Relaxed structures: Co2B

In Co2B, one B atom in 8 was replaced by O or Cl. All runs used one cell of 24 atoms, in which the atoms and the lattice relaxed.

O substituting for B in Co2B (I4/mcm), 1 in 8, spin-polarized, relaxed in PBEsol (VASP):
{"group": "I422", "cell": {"a": 6.936, "c": 8.486}, "sites": [["B", "2b", 0, 0, 0.5], ["B", "4c", 0, 0.5, 0], ["B", "4d", 0, 0.5, 0.25], ["B", "4e", 0, 0, 0.2752], ["Co", "16k", 0.0796, 0.2527, 0.1284], ["Co", "16k", 0.0853, 0.2525, 0.623], ["O", "2a", 0, 0, 0]]}

Cl substituting for B in Co2B (I4/mcm), 1 in 8, spin-polarized, relaxed in PBEsol (VASP):
{"group": "I422", "cell": {"a": 7.008, "c": 8.527}, "sites": [["B", "2b", 0, 0, 0.5], ["B", "4c", 0, 0.5, 0], ["B", "4d", 0, 0.5, 0.25], ["B", "4e", 0, 0, 0.2826], ["Cl", "2a", 0, 0, 0], ["Co", "16k", 0.0819, 0.2596, 0.1308], ["Co", "16k", 0.0851, 0.2513, 0.6226]]}
